Relaxed structures: MgYIr2Ga2

In MgYIr2Ga2, every Ga atom was replaced by Ge or In. Each began in the structure of MgYIr2Ga2, and the atoms and the lattice relaxed within its symmetry.

MgYIr2Ga2 (P-3m1), relaxed in revTPSS (VASP):
{"group": "P-3m1", "cell": {"a": 4.319, "c": 6.413}, "sites": [["Ga", "2d", "1/3", "2/3", 0.7254], ["Ir", "2d", "1/3", "2/3", 0.321], ["Mg", "1b", 0, 0, 0.5], ["Y", "1a", 0, 0, 0]]}

MgYIr2Ga2 (P-3m1), relaxed in HSE12s (our DFT code):
{"group": "P-3m1", "cell": {"a": 4.31, "c": 6.522}, "sites": [["Ga", "2d", "1/3", "2/3", 0.7211], ["Ir", "2d", "1/3", "2/3", 0.327], ["Mg", "1b", 0, 0, 0.5], ["Y", "1a", 0, 0, 0]]}

MgYIr2Ga2 (P-3m1), relaxed in BLYP (SIESTA):
{"group": "P-3m1", "cell": {"a": 4.403, "c": 6.78}, "sites": [["Ga", "2d", "1/3", "2/3", 0.7032], ["Ir", "2d", "1/3", "2/3", 0.2856], ["Mg", "1b", 0, 0, 0.5], ["Y", "1a", 0, 0, 0]]}

MgYIr2Ge2 (P-3m1), relaxed in PBEsol (our DFT code):
{"group": "P-3m1", "cell": {"a": 4.27, "c": 6.523}, "sites": [["Ge", "2d", "1/3", "2/3", 0.7401], ["Ir", "2d", "1/3", "2/3", 0.3485], ["Mg", "1b", 0, 0, 0.5], ["Y", "1a", 0, 0, 0]]}

MgYIr2Ge2 (P-3m1), relaxed in HSE06 (our DFT code):
{"group": "P-3m1", "cell": {"a": 4.273, "c": 6.607}, "sites": [["Ge", "2d", "1/3", "2/3", 0.7357], ["Ir", "2d", "1/3", "2/3", 0.3524], ["Mg", "1b", 0, 0, 0.5], ["Y", "1a", 0, 0, 0]]}

MgYIr2Ge2 (P-3m1), relaxed in HSE12s (our DFT code):
{"group": "P-3m1", "cell": {"a": 4.263, "c": 6.612}, "sites": [["Ge", "2d", "1/3", "2/3", 0.7347], ["Ir", "2d", "1/3", "2/3", 0.3531], ["Mg", "1b", 0, 0, 0.5], ["Y", "1a", 0, 0, 0]]}

MgYIr2Ge2 (P-3m1), relaxed in BLYP (SIESTA):
{"group": "P-3m1", "cell": {"a": 4.385, "c": 6.76}, "sites": [["Ge", "2d", "1/3", "2/3", 0.7392], ["Ir", "2d", "1/3", "2/3", 0.3467], ["Mg", "1b", 0, 0, 0.5], ["Y", "1a", 0, 0, 0]]}

MgYIr2In2 (P-3m1), unstable to distortion according to a learned potential, relaxed in PBEsol (our DFT code):
{"group": "P-3m1", "cell": {"a": 4.604, "c": 6.301}, "sites": [["In", "2d", "1/3", "2/3", 0.7223], ["Ir", "2d", "1/3", "2/3", 0.2693], ["Mg", "1b", 0, 0, 0.5], ["Y", "1a", 0, 0, 0]]}

MgYIr2In2 (P-3m1), unstable to distortion according to a learned potential, relaxed in revTPSS (VASP):
{"group": "P-3m1", "cell": {"a": 4.632, "c": 6.215}, "sites": [["In", "2d", "1/3", "2/3", 0.7323], ["Ir", "2d", "1/3", "2/3", 0.2751], ["Mg", "1b", 0, 0, 0.5], ["Y", "1a", 0, 0, 0]]}

MgYIr2In2 (P-3m1), unstable to distortion according to a learned potential, relaxed in HSE06 (our DFT code):
{"group": "P-3m1", "cell": {"a": 4.614, "c": 6.409}, "sites": [["In", "2d", "1/3", "2/3", 0.7185], ["Ir", "2d", "1/3", "2/3", 0.2743], ["Mg", "1b", 0, 0, 0.5], ["Y", "1a", 0, 0, 0]]}

MgYIr2In2 (P-3m1), unstable to distortion according to a learned potential, relaxed in HSE12s (our DFT code):
{"group": "P-3m1", "cell": {"a": 4.607, "c": 6.417}, "sites": [["In", "2d", "1/3", "2/3", 0.7147], ["Ir", "2d", "1/3", "2/3", 0.2722], ["Mg", "1b", 0, 0, 0.5], ["Y", "1a", 0, 0, 0]]}

MgYIr2In2 (P-3m1), unstable to distortion according to a learned potential, relaxed in BLYP (SIESTA):
{"group": "P-3m1", "cell": {"a": 4.701, "c": 6.671}, "sites": [["In", "2d", "1/3", "2/3", 0.7108], ["Ir", "2d", "1/3", "2/3", 0.2664], ["Mg", "1b", 0, 0, 0.5], ["Y", "1a", 0, 0, 0]]}
